Relaxed structures: In2AlPAs2

One point defect at a time was put into In2AlPAs2: In-on-Al antisite; As vacancy; P interstitial. The perfect cell has 24 atoms. Its lattice was held, and the atoms relaxed.

A neutral In-on-Al antisite in In2AlPAs2 (P-3m1), 24-atom cell, relaxed in r2SCAN:
{"group": "P-3m1", "cell": {"a": 7.74, "c": 9.549}, "sites": [["Al", "3e", 0, 0.5, 0], ["As", "2d", "1/3", "2/3", 0.1503], ["As", "6i", 0.1744, 0.3488, 0.8455], ["In", "1a", 0, 0, 0], ["In", "2d", "1/3", "2/3", 0.6563], ["In", "6i", 0.1669, 0.3339, 0.336], ["P", "1b", 0, 0, 0.5], ["P", "3f", 0, 0.5, 0.5]]}

A neutral In-on-Al antisite in In2AlPAs2 (P-3m1), 24-atom cell, relaxed in PBEsol:
{"group": "P-3m1", "cell": {"a": 7.708, "c": 9.49}, "sites": [["Al", "3e", 0, 0.5, 0], ["As", "2d", "1/3", "2/3", 0.1496], ["As", "6i", 0.1747, 0.3495, 0.8454], ["In", "1a", 0, 0, 0], ["In", "2d", "1/3", "2/3", 0.6552], ["In", "6i", 0.1667, 0.3333, 0.3362], ["P", "1b", 0, 0, 0.5], ["P", "3f", 0, 0.5, 0.5]]}

A neutral As vacancy in In2AlPAs2 (P-3m1), 24-atom cell, relaxed in r2SCAN:
{"group": "P3m1", "cell": {"a": 7.74, "c": 9.549}, "sites": [["Al", "1b", "1/3", "2/3", 0.9981], ["Al", "3d", 0.3598, 0.1799, 0.0155], ["As", "1c", "2/3", "1/3", 0.165], ["As", "3d", 0.1631, 0.3262, 0.1353], ["As", "3d", 0.5009, 0.0018, 0.8485], ["In", "1a", 0, 0, 0.3322], ["In", "1c", "2/3", "1/3", 0.6603], ["In", "3d", 0.0034, 0.5017, 0.3387], ["In", "3d", 0.1706, 0.3412, 0.6599], ["P", "1b", "1/3", "2/3", 0.4946], ["P", "3d", 0.3283, 0.1641, 0.5014]]}

A neutral As vacancy in In2AlPAs2 (P-3m1), 24-atom cell, relaxed in PBEsol:
{"group": "P3m1", "cell": {"a": 7.708, "c": 9.49}, "sites": [["Al", "1b", "1/3", "2/3", 0.9992], ["Al", "3d", 0.3588, 0.1794, 0.0131], ["As", "1c", "2/3", "1/3", 0.1664], ["As", "3d", 0.1629, 0.3258, 0.1354], ["As", "3d", 0.5009, 0.0017, 0.8488], ["In", "1a", 0, 0, 0.3327], ["In", "1c", "2/3", "1/3", 0.6582], ["In", "3d", 0.0048, 0.5024, 0.3387], ["In", "3d", 0.1688, 0.3375, 0.6608], ["P", "1b", "1/3", "2/3", 0.4967], ["P", "3d", 0.3283, 0.1642, 0.5015]]}

A neutral P interstitial in In2AlPAs2 (P-3m1), 24-atom cell, relaxed in r2SCAN:
25
Lattice="7.7399 0 0 -3.87 6.703 0 0 0 9.549" pbc="T T T"
Al 1.477 5.85 0.675
As 1.922 1.125 1.35
As 3.686 4.575 1.373
As 5.904 1.341 1.544
As -0.144 4.271 1.544
In 3.804 2.269 3.157
In -1.998 5.625 3.157
In -0.053 2.265 3.351
In 1.907 5.602 3.456
P 3.78 0.052 4.739
P 0.014 0.032 4.772
P 1.914 3.324 4.772
P 5.745 3.386 4.774
In 3.852 4.479 6.179
In 1.859 1.161 6.337
In 5.719 1.154 6.297
In -0.075 4.524 6.297
As 2.046 5.522 7.877
As 3.813 2.222 8.13
As -0.101 2.293 8.059
As -1.953 5.642 8.13
P 3.422 0.259 9.347
Al 0.049 0.135 9.425
Al 1.842 3.242 9.425
Al 5.748 3.384 9.518

A neutral P interstitial in In2AlPAs2 (P-3m1), 24-atom cell, relaxed in PBEsol:
25
Lattice="7.7078 0 0 -3.8539 6.6752 0 0 0 9.4901" pbc="T T T"
Al 1.5 5.809 0.696
As 1.908 1.124 1.355
As 3.685 4.548 1.36
As 5.884 1.352 1.53
As -0.156 4.241 1.53
In 3.787 2.27 3.134
In -2 5.598 3.134
In -0.019 2.236 3.333
In 1.881 5.589 3.452
P 3.737 0.067 4.713
P 5.734 3.364 4.72
P 0.014 0.021 4.754
P 1.916 3.316 4.754
In 5.688 1.146 6.244
In 3.867 4.443 6.155
In -0.075 4.514 6.244
In 1.838 1.164 6.317
As 2.04 5.498 7.822
As -0.13 2.3 8.001
As 3.801 2.21 8.071
As -1.941 5.616 8.071
P 3.434 0.242 9.305
Al 0.048 0.144 9.354
Al 1.826 3.224 9.354
Al 5.687 3.392 9.458
